Relaxed structures: TaWSi2C4

In TaWSi2C4, every Ta atom was replaced by Ti, Mo or Hf. Each began in the structure of TaWSi2C4, and the atoms and the lattice relaxed within its symmetry.

TaWSi2C4 (P3m1), relaxed in HISS (our DFT code):
{"group": "P3m1", "cell": {"a": 3.134, "c": 10.955}, "sites": [["C", "1a", 0, 0, 0.7545], ["C", "1b", "1/3", "2/3", 0.0276], ["C", "1b", "1/3", "2/3", 0.4793], ["C", "1c", "2/3", "1/3", 0.2527], ["Si", "1b", "1/3", "2/3", 0.1995], ["Si", "1c", "2/3", "1/3", 0.4266], ["Ta", "1b", "1/3", "2/3", 0.6753], ["W", "1a", 0, 0, 0.9365]]}

TaWSi2C4 (P3m1), relaxed in rev-vdW-DF2 (CP2K):
{"group": "P3m1", "cell": {"a": 3.152, "c": 11.074}, "sites": [["C", "1a", 0, 0, 0.7544], ["C", "1b", "1/3", "2/3", 0.028], ["C", "1b", "1/3", "2/3", 0.48], ["C", "1c", "2/3", "1/3", 0.2529], ["Si", "1b", "1/3", "2/3", 0.1989], ["Si", "1c", "2/3", "1/3", 0.4273], ["Ta", "1b", "1/3", "2/3", 0.6746], ["W", "1a", 0, 0, 0.9359]]}

TiWSi2C4 (P3m1), relaxed in r2SCAN (our DFT code):
{"group": "P3m1", "cell": {"a": 3.157, "c": 10.769}, "sites": [["C", "1a", 0, 0, 0.7517], ["C", "1b", "1/3", "2/3", 0.0209], ["C", "1b", "1/3", "2/3", 0.4825], ["C", "1c", "2/3", "1/3", 0.2516], ["Si", "1b", "1/3", "2/3", 0.1996], ["Si", "1c", "2/3", "1/3", 0.4327], ["Ti", "1b", "1/3", "2/3", 0.6789], ["W", "1a", 0, 0, 0.9342]]}

TiWSi2C4 (P3m1), relaxed in PBEsol (our DFT code):
{"group": "P3m1", "cell": {"a": 3.143, "c": 10.752}, "sites": [["C", "1a", 0, 0, 0.7509], ["C", "1b", "1/3", "2/3", 0.0213], ["C", "1b", "1/3", "2/3", 0.4829], ["C", "1c", "2/3", "1/3", 0.2521], ["Si", "1b", "1/3", "2/3", 0.2], ["Si", "1c", "2/3", "1/3", 0.4333], ["Ti", "1b", "1/3", "2/3", 0.6783], ["W", "1a", 0, 0, 0.9332]]}

TiWSi2C4 (P3m1), relaxed in SG4 (VASP):
{"group": "P3m1", "cell": {"a": 3.136, "c": 10.746}, "sites": [["C", "1a", 0, 0, 0.7507], ["C", "1b", "1/3", "2/3", 0.0224], ["C", "1b", "1/3", "2/3", 0.4824], ["C", "1c", "2/3", "1/3", 0.2522], ["Si", "1b", "1/3", "2/3", 0.2005], ["Si", "1c", "2/3", "1/3", 0.433], ["Ti", "1b", "1/3", "2/3", 0.6775], ["W", "1a", 0, 0, 0.9332]]}

TiWSi2C4 (P3m1), relaxed in r2SCAN+SOC (our DFT code):
{"group": "P3m1", "cell": {"a": 3.156, "c": 10.768}, "sites": [["C", "1a", 0, 0, 0.7516], ["C", "1b", "1/3", "2/3", 0.0209], ["C", "1b", "1/3", "2/3", 0.4825], ["C", "1c", "2/3", "1/3", 0.2516], ["Si", "1b", "1/3", "2/3", 0.1996], ["Si", "1c", "2/3", "1/3", 0.4327], ["Ti", "1b", "1/3", "2/3", 0.679], ["W", "1a", 0, 0, 0.9342]]}

TiWSi2C4 (P3m1), relaxed in HSE06 (our DFT code):
{"group": "P3m1", "cell": {"a": 3.152, "c": 10.716}, "sites": [["C", "1a", 0, 0, 0.7508], ["C", "1b", "1/3", "2/3", 0.0196], ["C", "1b", "1/3", "2/3", 0.4828], ["C", "1c", "2/3", "1/3", 0.2514], ["Si", "1b", "1/3", "2/3", 0.2002], ["Si", "1c", "2/3", "1/3", 0.4333], ["Ti", "1b", "1/3", "2/3", 0.6797], ["W", "1a", 0, 0, 0.9341]]}

TiWSi2C4 (P3m1), relaxed in HISS (our DFT code):
{"group": "P3m1", "cell": {"a": 3.142, "c": 10.666}, "sites": [["C", "1a", 0, 0, 0.7507], ["C", "1b", "1/3", "2/3", 0.0192], ["C", "1b", "1/3", "2/3", 0.4826], ["C", "1c", "2/3", "1/3", 0.2512], ["Si", "1b", "1/3", "2/3", 0.2004], ["Si", "1c", "2/3", "1/3", 0.4331], ["Ti", "1b", "1/3", "2/3", 0.6801], ["W", "1a", 0, 0, 0.9346]]}

MoWSi2C4 (P3m1), relaxed in SG4 (VASP):
{"group": "P3m1", "cell": {"a": 3.076, "c": 11.044}, "sites": [["C", "1a", 0, 0, 0.7559], ["C", "1b", "1/3", "2/3", 0.0295], ["C", "1b", "1/3", "2/3", 0.481], ["C", "1c", "2/3", "1/3", 0.2533], ["Mo", "1b", "1/3", "2/3", 0.6709], ["Si", "1b", "1/3", "2/3", 0.1999], ["Si", "1c", "2/3", "1/3", 0.4273], ["W", "1a", 0, 0, 0.9342]]}

MoWSi2C4 (P3m1), relaxed in HISS (our DFT code):
{"group": "P3m1", "cell": {"a": 3.074, "c": 10.973}, "sites": [["C", "1a", 0, 0, 0.7558], ["C", "1b", "1/3", "2/3", 0.0284], ["C", "1b", "1/3", "2/3", 0.4809], ["C", "1c", "2/3", "1/3", 0.2528], ["Mo", "1b", "1/3", "2/3", 0.6728], ["Si", "1b", "1/3", "2/3", 0.2001], ["Si", "1c", "2/3", "1/3", 0.4276], ["W", "1a", 0, 0, 0.9337]]}

HfWSi2C4 (P3m1), relaxed in SG4 (VASP):
{"group": "P3m1", "cell": {"a": 3.183, "c": 11.014}, "sites": [["C", "1a", 0, 0, 0.7655], ["C", "1b", "1/3", "2/3", 0.025], ["C", "1b", "1/3", "2/3", 0.4727], ["C", "1c", "2/3", "1/3", 0.2488], ["Hf", "1b", "1/3", "2/3", 0.6752], ["Si", "1b", "1/3", "2/3", 0.199], ["Si", "1c", "2/3", "1/3", 0.4246], ["W", "1a", 0, 0, 0.9413]]}

HfWSi2C4 (P3m1), relaxed in HISS (our DFT code):
{"group": "P3m1", "cell": {"a": 3.196, "c": 10.942}, "sites": [["C", "1a", 0, 0, 0.7668], ["C", "1b", "1/3", "2/3", 0.022], ["C", "1b", "1/3", "2/3", 0.4726], ["C", "1c", "2/3", "1/3", 0.2477], ["Hf", "1b", "1/3", "2/3", 0.6778], ["Si", "1b", "1/3", "2/3", 0.1984], ["Si", "1c", "2/3", "1/3", 0.4242], ["W", "1a", 0, 0, 0.9425]]}

HfWSi2C4 (P3m1), relaxed in rev-vdW-DF2 (CP2K):
{"group": "P3m1", "cell": {"a": 3.207, "c": 11.077}, "sites": [["C", "1a", 0, 0, 0.7652], ["C", "1b", "1/3", "2/3", 0.0237], ["C", "1b", "1/3", "2/3", 0.4741], ["C", "1c", "2/3", "1/3", 0.2487], ["Hf", "1b", "1/3", "2/3", 0.6766], ["Si", "1b", "1/3", "2/3", 0.1977], ["Si", "1c", "2/3", "1/3", 0.4251], ["W", "1a", 0, 0, 0.9408]]}
